Relaxed structures: C12H14Cl2N2O8

Hydrostatic pressure was applied to C12H14Cl2N2O8. The atoms and the lattice relaxed at each pressure.

C12H14Cl2N2O8 (P-1), relaxed in HSE06+D3 (VASP):
{"group": "P-1", "cell": {"a": 6.073, "b": 6.68, "c": 9.755, "alpha": 98.42, "beta": 95.33, "gamma": 99.52}, "sites": [["C", "2i", 0.0441, 0.6142, 0.0262], ["C", "2i", 0.0541, 0.2479, 0.553], ["C", "2i", 0.1353, 0.6766, 0.41], ["C", "2i", 0.1615, 0.633, 0.2713], ["C", "2i", 0.1751, 0.259, 0.7942], ["C", "2i", 0.2099, 0.215, 0.6565], ["Cl", "2i", 0.4855, 0.7951, 0.7859], ["H", "2i", 0.0432, 0.2915, 0.0339], ["H", "2i", 0.0803, 0.2153, 0.4444], ["H", "2i", 0.2232, 0.6538, 0.0192], ["H", "2i", 0.2622, 0.651, 0.4875], ["H", "2i", 0.2892, 0.2356, 0.8799], ["H", "2i", 0.3016, 0.5697, 0.2341], ["H", "2i", 0.3572, 0.1529, 0.6315], ["N", "2i", 0.008, 0.6654, 0.1727], ["O", "2i", 0.2465, 0.7747, 0.7618], ["O", "2i", 0.4149, 0.9954, 0.1625], ["O", "2i", 0.4301, 0.2726, 0.342], ["O", "2i", 0.4582, 0.3312, 0.1134]]}

C12H14Cl2N2O8 (P-1), relaxed in rVV10 (our DFT code):
{"group": "P-1", "cell": {"a": 6.031, "b": 6.638, "c": 9.773, "alpha": 97.94, "beta": 95.54, "gamma": 99.72}, "sites": [["C", "2i", 0.0449, 0.6159, 0.0257], ["C", "2i", 0.0544, 0.2468, 0.5508], ["C", "2i", 0.138, 0.6777, 0.4126], ["C", "2i", 0.1653, 0.6344, 0.2734], ["C", "2i", 0.1779, 0.2567, 0.7937], ["C", "2i", 0.2127, 0.2134, 0.6552], ["Cl", "2i", 0.4824, 0.7939, 0.787], ["H", "2i", 0.0448, 0.2892, 0.035], ["H", "2i", 0.0809, 0.2148, 0.4419], ["H", "2i", 0.2266, 0.6561, 0.0187], ["H", "2i", 0.2669, 0.6523, 0.4909], ["H", "2i", 0.2933, 0.2324, 0.88], ["H", "2i", 0.3072, 0.571, 0.2364], ["H", "2i", 0.3624, 0.1514, 0.6307], ["N", "2i", 0.0088, 0.6675, 0.1734], ["O", "2i", 0.234, 0.7719, 0.7598], ["O", "2i", 0.4145, 0.9893, 0.1585], ["O", "2i", 0.4266, 0.2737, 0.3436], ["O", "2i", 0.4613, 0.3394, 0.1091]]}

C12H14Cl2N2O8 (P-1), relaxed in r2SCAN+rVV10 (our DFT code):
{"group": "P-1", "cell": {"a": 6.044, "b": 6.533, "c": 9.703, "alpha": 98.16, "beta": 95.52, "gamma": 99.63}, "sites": [["C", "2i", 0.0449, 0.6171, 0.0257], ["C", "2i", 0.0533, 0.2483, 0.5503], ["C", "2i", 0.1385, 0.6771, 0.4122], ["C", "2i", 0.1652, 0.6353, 0.2726], ["C", "2i", 0.1765, 0.2568, 0.7932], ["C", "2i", 0.2113, 0.2146, 0.6544], ["Cl", "2i", 0.482, 0.7915, 0.7872], ["H", "2i", 0.0443, 0.2871, 0.0349], ["H", "2i", 0.0792, 0.217, 0.4411], ["H", "2i", 0.225, 0.6568, 0.0187], ["H", "2i", 0.2667, 0.6509, 0.4902], ["H", "2i", 0.2916, 0.2328, 0.8795], ["H", "2i", 0.3069, 0.5733, 0.2346], ["H", "2i", 0.3604, 0.1528, 0.6292], ["N", "2i", 0.0093, 0.6687, 0.1735], ["O", "2i", 0.2386, 0.7684, 0.7591], ["O", "2i", 0.4187, 0.9914, 0.1594], ["O", "2i", 0.4271, 0.277, 0.3412], ["O", "2i", 0.4631, 0.3393, 0.1091]]}

C12H14Cl2N2O8 (P-1), at 1.5 GPa, relaxed in HSE06+D3 (VASP):
{"group": "P-1", "cell": {"a": 5.983, "b": 6.402, "c": 9.55, "alpha": 100.2, "beta": 94.76, "gamma": 98.13}, "sites": [["C", "2i", 0.0391, 0.6196, 0.0281], ["C", "2i", 0.069, 0.2441, 0.5402], ["C", "2i", 0.129, 0.685, 0.4198], ["C", "2i", 0.1585, 0.6433, 0.2776], ["C", "2i", 0.1916, 0.2564, 0.7858], ["C", "2i", 0.2298, 0.2141, 0.6442], ["Cl", "2i", 0.4802, 0.7893, 0.7902], ["H", "2i", 0.0538, 0.2844, 0.0316], ["H", "2i", 0.0977, 0.2129, 0.4287], ["H", "2i", 0.2192, 0.6637, 0.0214], ["H", "2i", 0.2599, 0.6612, 0.4976], ["H", "2i", 0.3051, 0.5836, 0.2375], ["H", "2i", 0.3089, 0.2355, 0.8725], ["H", "2i", 0.3837, 0.1549, 0.6166], ["N", "2i", 0.0002, 0.3275, 0.8217], ["O", "2i", 0.2402, 0.7852, 0.7726], ["O", "2i", 0.4058, 0.996, 0.1602], ["O", "2i", 0.4464, 0.2963, 0.3441], ["O", "2i", 0.4651, 0.3409, 0.1078]]}

C12H14Cl2N2O8 (P-1), at 1.5 GPa, relaxed in rVV10 (our DFT code):
{"group": "P-1", "cell": {"a": 5.969, "b": 6.362, "c": 9.581, "alpha": 99.85, "beta": 94.83, "gamma": 98.04}, "sites": [["C", "2i", 0.0372, 0.6218, 0.0271], ["C", "2i", 0.0691, 0.2431, 0.5382], ["C", "2i", 0.1314, 0.6868, 0.4212], ["C", "2i", 0.1611, 0.6461, 0.2784], ["C", "2i", 0.1958, 0.2543, 0.7846], ["C", "2i", 0.233, 0.2131, 0.6422], ["Cl", "2i", 0.4774, 0.7869, 0.7913], ["H", "2i", 0.0612, 0.284, 0.033], ["H", "2i", 0.0974, 0.2129, 0.4264], ["H", "2i", 0.2181, 0.6688, 0.0195], ["H", "2i", 0.2644, 0.663, 0.499], ["H", "2i", 0.3093, 0.5872, 0.2378], ["H", "2i", 0.315, 0.2329, 0.8712], ["H", "2i", 0.3889, 0.1546, 0.614], ["N", "2i", 0.0012, 0.3247, 0.8213], ["O", "2i", 0.2294, 0.7842, 0.7707], ["O", "2i", 0.4039, 0.9917, 0.1557], ["O", "2i", 0.4433, 0.2998, 0.3459], ["O", "2i", 0.4702, 0.351, 0.104]]}

C12H14Cl2N2O8 (P-1), at 1.5 GPa, relaxed in r2SCAN+D3(BJ) (our DFT code):
{"group": "P-1", "cell": {"a": 5.975, "b": 6.312, "c": 9.518, "alpha": 100.03, "beta": 94.88, "gamma": 97.93}, "sites": [["C", "2i", 0.0384, 0.6217, 0.0273], ["C", "2i", 0.0686, 0.2442, 0.5387], ["C", "2i", 0.1311, 0.6863, 0.4208], ["C", "2i", 0.1609, 0.6461, 0.278], ["C", "2i", 0.1936, 0.2551, 0.7853], ["C", "2i", 0.2314, 0.2142, 0.6429], ["Cl", "2i", 0.4781, 0.7861, 0.7909], ["H", "2i", 0.0576, 0.2829, 0.0329], ["H", "2i", 0.0967, 0.2138, 0.4269], ["H", "2i", 0.2183, 0.6663, 0.0199], ["H", "2i", 0.2628, 0.6622, 0.4987], ["H", "2i", 0.3085, 0.5882, 0.2371], ["H", "2i", 0.3117, 0.2341, 0.8722], ["H", "2i", 0.3864, 0.156, 0.6149], ["N", "2i", 0, 0.3246, 0.8215], ["O", "2i", 0.2348, 0.7815, 0.7699], ["O", "2i", 0.4078, 0.9939, 0.157], ["O", "2i", 0.4428, 0.3, 0.3442], ["O", "2i", 0.4693, 0.3487, 0.1051]]}

C12H14Cl2N2O8 (P-1), at 1.5 GPa, relaxed in r2SCAN+rVV10 (our DFT code):
{"group": "P-1", "cell": {"a": 5.973, "b": 6.277, "c": 9.506, "alpha": 99.53, "beta": 95.06, "gamma": 98.22}, "sites": [["C", "2i", 0.0395, 0.6222, 0.0267], ["C", "2i", 0.0653, 0.2445, 0.5393], ["C", "2i", 0.1343, 0.6864, 0.4205], ["C", "2i", 0.1634, 0.6468, 0.2776], ["C", "2i", 0.1913, 0.2542, 0.7862], ["C", "2i", 0.2286, 0.214, 0.6438], ["Cl", "2i", 0.4785, 0.7861, 0.7912], ["H", "2i", 0.056, 0.2814, 0.0343], ["H", "2i", 0.0929, 0.2147, 0.4273], ["H", "2i", 0.2199, 0.6663, 0.0192], ["H", "2i", 0.2666, 0.6621, 0.4987], ["H", "2i", 0.3099, 0.2328, 0.8733], ["H", "2i", 0.3109, 0.5892, 0.2368], ["H", "2i", 0.3835, 0.1555, 0.6158], ["N", "2i", 0.002, 0.6763, 0.1779], ["O", "2i", 0.2345, 0.7779, 0.7675], ["O", "2i", 0.4102, 0.9922, 0.1543], ["O", "2i", 0.4381, 0.2949, 0.3431], ["O", "2i", 0.4698, 0.3517, 0.1052]]}

C12H14Cl2N2O8 (P-1), at 3 GPa, relaxed in HSE06+D3 (VASP):
{"group": "P-1", "cell": {"a": 5.903, "b": 6.236, "c": 9.406, "alpha": 101.08, "beta": 94.38, "gamma": 97.16}, "sites": [["C", "2i", 0.0362, 0.6229, 0.0289], ["C", "2i", 0.0756, 0.2407, 0.5319], ["C", "2i", 0.1276, 0.6905, 0.4257], ["C", "2i", 0.1584, 0.6502, 0.2812], ["C", "2i", 0.2016, 0.2546, 0.7804], ["C", "2i", 0.2408, 0.2125, 0.6361], ["Cl", "2i", 0.4785, 0.786, 0.7931], ["H", "2i", 0.0608, 0.28, 0.0309], ["H", "2i", 0.1046, 0.2094, 0.4184], ["H", "2i", 0.2173, 0.6691, 0.0219], ["H", "2i", 0.2616, 0.6672, 0.5034], ["H", "2i", 0.3091, 0.5929, 0.2388], ["H", "2i", 0.322, 0.2361, 0.8678], ["H", "2i", 0.3989, 0.1549, 0.6064], ["N", "2i", 0.0047, 0.3227, 0.8184], ["O", "2i", 0.2373, 0.7925, 0.7787], ["O", "2i", 0.3991, 0.9974, 0.1583], ["O", "2i", 0.4529, 0.3096, 0.3449], ["O", "2i", 0.4686, 0.3472, 0.1038]]}

C12H14Cl2N2O8 (P-1), at 3 GPa, relaxed in rVV10 (our DFT code):
{"group": "P-1", "cell": {"a": 5.91, "b": 6.209, "c": 9.441, "alpha": 100.72, "beta": 94.5, "gamma": 97.14}, "sites": [["C", "2i", 0.0343, 0.6249, 0.0277], ["C", "2i", 0.0743, 0.2404, 0.5303], ["C", "2i", 0.1304, 0.6917, 0.4267], ["C", "2i", 0.1611, 0.6528, 0.2816], ["C", "2i", 0.2041, 0.2523, 0.7794], ["C", "2i", 0.2421, 0.2119, 0.6344], ["Cl", "2i", 0.476, 0.7835, 0.7938], ["H", "2i", 0.0678, 0.2801, 0.0326], ["H", "2i", 0.1023, 0.2102, 0.4164], ["H", "2i", 0.2155, 0.6739, 0.0196], ["H", "2i", 0.2661, 0.6683, 0.5044], ["H", "2i", 0.3126, 0.5966, 0.2387], ["H", "2i", 0.3258, 0.2328, 0.8666], ["H", "2i", 0.4012, 0.1548, 0.604], ["N", "2i", 0.0051, 0.3198, 0.8182], ["O", "2i", 0.2275, 0.7905, 0.7762], ["O", "2i", 0.3976, 0.9932, 0.1536], ["O", "2i", 0.4491, 0.3121, 0.347], ["O", "2i", 0.4732, 0.3574, 0.1007]]}

C12H14Cl2N2O8 (P-1), at 3 GPa, relaxed in r2SCAN+D3(BJ) (our DFT code):
{"group": "P-1", "cell": {"a": 5.907, "b": 6.162, "c": 9.374, "alpha": 101.07, "beta": 94.45, "gamma": 96.95}, "sites": [["C", "2i", 0.0351, 0.6249, 0.0279], ["C", "2i", 0.0752, 0.2408, 0.5302], ["C", "2i", 0.129, 0.6915, 0.4267], ["C", "2i", 0.1601, 0.6531, 0.2814], ["C", "2i", 0.2031, 0.2528, 0.7796], ["C", "2i", 0.2419, 0.2124, 0.6345], ["Cl", "2i", 0.4765, 0.7822, 0.7933], ["H", "2i", 0.0652, 0.2794, 0.0324], ["H", "2i", 0.1033, 0.2102, 0.4162], ["H", "2i", 0.2155, 0.6719, 0.0201], ["H", "2i", 0.2634, 0.6679, 0.5045], ["H", "2i", 0.3114, 0.5978, 0.2381], ["H", "2i", 0.3237, 0.2337, 0.8671], ["H", "2i", 0.4006, 0.1557, 0.6042], ["N", "2i", 0.0046, 0.3193, 0.8181], ["O", "2i", 0.2323, 0.7887, 0.7761], ["O", "2i", 0.4006, 0.9961, 0.1557], ["O", "2i", 0.4502, 0.3148, 0.3459], ["O", "2i", 0.4725, 0.3548, 0.1016]]}

C12H14Cl2N2O8 (P-1), at 3 GPa, relaxed in r2SCAN+rVV10 (our DFT code):
{"group": "P-1", "cell": {"a": 5.901, "b": 6.168, "c": 9.303, "alpha": 103.53, "beta": 93.26, "gamma": 95.18}, "sites": [["C", "2i", 0.0295, 0.6259, 0.0307], ["C", "2i", 0.0898, 0.2353, 0.5195], ["C", "2i", 0.1168, 0.6955, 0.4336], ["C", "2i", 0.1508, 0.6562, 0.2859], ["C", "2i", 0.2164, 0.2534, 0.7706], ["C", "2i", 0.2574, 0.2102, 0.6227], ["Cl", "2i", 0.4745, 0.7788, 0.7948], ["H", "2i", 0.0743, 0.2792, 0.0271], ["H", "2i", 0.1186, 0.2005, 0.403], ["H", "2i", 0.2086, 0.675, 0.0228], ["H", "2i", 0.2515, 0.6725, 0.5103], ["H", "2i", 0.3052, 0.602, 0.2397], ["H", "2i", 0.3378, 0.2378, 0.8577], ["H", "2i", 0.4194, 0.1551, 0.5898], ["N", "2i", 0.0143, 0.318, 0.8125], ["O", "2i", 0.2336, 0.806, 0.789], ["O", "2i", 0.3899, 0.0057, 0.1639], ["O", "2i", 0.469, 0.3419, 0.3497], ["O", "2i", 0.4736, 0.3495, 0.0972]]}

C12H14Cl2N2O8 (P-1), at 4.5 GPa, relaxed in HSE06+D3 (VASP):
{"group": "P-1", "cell": {"a": 5.8, "b": 6.193, "c": 9.22, "alpha": 104.64, "beta": 92.4, "gamma": 94.13}, "sites": [["C", "2i", 0.0261, 0.6248, 0.0335], ["C", "2i", 0.1015, 0.2283, 0.5115], ["C", "2i", 0.108, 0.6976, 0.4391], ["C", "2i", 0.1436, 0.654, 0.2897], ["C", "2i", 0.2278, 0.2537, 0.7644], ["C", "2i", 0.2706, 0.2052, 0.6147], ["Cl", "2i", 0.4739, 0.7826, 0.7979], ["H", "2i", 0.0792, 0.2789, 0.0225], ["H", "2i", 0.1305, 0.1877, 0.3933], ["H", "2i", 0.2068, 0.676, 0.0266], ["H", "2i", 0.2443, 0.6747, 0.5154], ["H", "2i", 0.3013, 0.5969, 0.2421], ["H", "2i", 0.3511, 0.2414, 0.8518], ["H", "2i", 0.436, 0.1486, 0.5806], ["N", "2i", 0.0226, 0.3209, 0.8085], ["O", "2i", 0.2363, 0.8269, 0.8025], ["O", "2i", 0.3794, 0.0142, 0.1691], ["O", "2i", 0.4732, 0.3414, 0.0948], ["O", "2i", 0.4843, 0.3482, 0.3484]]}

C12H14Cl2N2O8 (P-1), at 4.5 GPa, relaxed in rVV10 (our DFT code):
{"group": "P-1", "cell": {"a": 5.838, "b": 6.185, "c": 9.203, "alpha": 105.66, "beta": 91.89, "gamma": 92.92}, "sites": [["C", "2i", 0.0198, 0.6275, 0.0338], ["C", "2i", 0.1053, 0.2267, 0.5024], ["C", "2i", 0.1064, 0.7022, 0.4445], ["C", "2i", 0.1423, 0.6606, 0.2927], ["C", "2i", 0.2362, 0.2522, 0.7568], ["C", "2i", 0.2776, 0.2053, 0.6045], ["Cl", "2i", 0.4726, 0.7804, 0.8006], ["H", "2i", 0.0935, 0.2801, 0.0211], ["H", "2i", 0.1335, 0.1873, 0.3823], ["H", "2i", 0.1975, 0.6831, 0.025], ["H", "2i", 0.2446, 0.6799, 0.5197], ["H", "2i", 0.3015, 0.6068, 0.242], ["H", "2i", 0.3622, 0.2417, 0.8431], ["H", "2i", 0.4455, 0.1533, 0.5673], ["N", "2i", 0.0276, 0.3164, 0.8046], ["O", "2i", 0.2308, 0.8374, 0.8076], ["O", "2i", 0.3719, 0.0158, 0.1668], ["O", "2i", 0.4775, 0.3475, 0.0888], ["O", "2i", 0.487, 0.361, 0.3519]]}

C12H14Cl2N2O8 (P-1), at 4.5 GPa, relaxed in r2SCAN+D3(BJ) (our DFT code):
{"group": "P-1", "cell": {"a": 5.815, "b": 6.139, "c": 9.167, "alpha": 105.14, "beta": 92.27, "gamma": 93.7}, "sites": [["C", "2i", 0.0238, 0.6272, 0.0329], ["C", "2i", 0.102, 0.2277, 0.5071], ["C", "2i", 0.1083, 0.7, 0.4418], ["C", "2i", 0.1442, 0.6586, 0.2909], ["C", "2i", 0.2306, 0.252, 0.7616], ["C", "2i", 0.2727, 0.205, 0.6102], ["Cl", "2i", 0.4739, 0.7791, 0.7984], ["H", "2i", 0.0853, 0.2789, 0.0232], ["H", "2i", 0.1305, 0.188, 0.3878], ["H", "2i", 0.2029, 0.6794, 0.0248], ["H", "2i", 0.2449, 0.6771, 0.5178], ["H", "2i", 0.3021, 0.6041, 0.2415], ["H", "2i", 0.3543, 0.2396, 0.8488], ["H", "2i", 0.439, 0.1509, 0.5748], ["N", "2i", 0.0236, 0.3165, 0.807], ["O", "2i", 0.2338, 0.8265, 0.8017], ["O", "2i", 0.3777, 0.014, 0.1665], ["O", "2i", 0.4758, 0.3471, 0.0922], ["O", "2i", 0.4813, 0.3561, 0.3508]]}

C12H14Cl2N2O8 (P-1), at 4.5 GPa, relaxed in r2SCAN+rVV10 (our DFT code):
{"group": "P-1", "cell": {"a": 5.807, "b": 6.127, "c": 9.159, "alpha": 105.33, "beta": 92.15, "gamma": 93.68}, "sites": [["C", "2i", 0.0253, 0.6272, 0.0335], ["C", "2i", 0.1036, 0.2272, 0.5061], ["C", "2i", 0.1073, 0.6999, 0.4428], ["C", "2i", 0.1441, 0.6583, 0.2918], ["C", "2i", 0.2311, 0.2521, 0.7609], ["C", "2i", 0.2739, 0.2046, 0.6093], ["Cl", "2i", 0.4742, 0.7793, 0.7984], ["H", "2i", 0.0819, 0.2766, 0.0225], ["H", "2i", 0.1322, 0.1862, 0.3863], ["H", "2i", 0.2057, 0.6776, 0.0258], ["H", "2i", 0.244, 0.6767, 0.519], ["H", "2i", 0.3028, 0.604, 0.2424], ["H", "2i", 0.3548, 0.2401, 0.8485], ["H", "2i", 0.4409, 0.15, 0.574], ["N", "2i", 0.0234, 0.3166, 0.8063], ["O", "2i", 0.2337, 0.827, 0.8028], ["O", "2i", 0.3769, 0.0135, 0.1689], ["O", "2i", 0.4735, 0.3446, 0.0912], ["O", "2i", 0.4828, 0.3589, 0.351]]}
